Crystal record: TiRu3Al2 (P4/mmm)

The starting structure is that of RuAl (Pm-3m), with 1/3 of the Al replaced by Ti in one ordered arrangement.

The geometry is from PBEsol (420 eV cutoff) under symmetry constraints. Values from the machine-learned potential SevenNet-0 follow a separate relaxation.

Computing times, on virtual CPUs of a shared Intel Xeon (Granite Rapids) server
Method | k-points | One run
PBEsol | 12×12×4 | 28 s on 1 CPU
r2SCAN | 12×12×4 | 80 s on 1 CPU
SevenNet-0 | n/a | under 1 s on 1 CPU
One run is the wall time to compute the 6-atom cell from scratch, at fixed geometry with those k-points, plus any analysis of its bands, orbitals and charges, which differs between methods.

The plasma energy is the unscreened one, from the bands' slopes on the Fermi surface, which was sampled on a fine grid of its own, and not on the k-mesh. It is not the plasmon's energy, which is shifted by transitions between bands. Among metals that have been measured, Drude fits to optical data mostly come within 10% of such values for simple and noble metals. They are up to about 40% lower for transition metals and their compounds, and lower still for strongly correlated ones. The mean over directions is a root mean square. The resistivity is only the part that phonons cause in a perfect, ordered crystal, by the Boltzmann equation with harmonic phonons and no thermal expansion. In tests, half of 39 compounds measured 1.2 to 2 times PBEsol's, in part from their defects. A third measured more, carbides often several times as much, and a few somewhat less. The mean over directions is the inverse of the mean conductivity, and is near a polycrystal's value.

The crystal is tetragonal (P4/mmm). Its primitive cell in fractional coordinates:
a, b, c = 3.014, 3.014, 8.926 Å; α, β, γ = 90°, 90°, 90°
Al 0 0 0.8364
Al 0 0 0.1636
Ti 0 0 0.5
Ru 0.5 0.5 0
Ru 0.5 0.5 0.3318
Ru 0.5 0.5 0.6682

At 0 K, PBEsol finds no imaginary vibration in a supercell of 108 atoms.

Method | Formation energy (eV/atom) | Volume per atom (Å³) | Resistivity from phonons at 300 K (mean over directions), in μΩ cm | Drude plasma energy (mean over directions), in eV
PBEsol | −0.700 | 13.51 | 11.31 | 6.09
SevenNet-0 | −0.762 | 13.99 | n/a | n/a

It has no band gap in PBEsol, and the states at the Fermi level are mainly Ru d.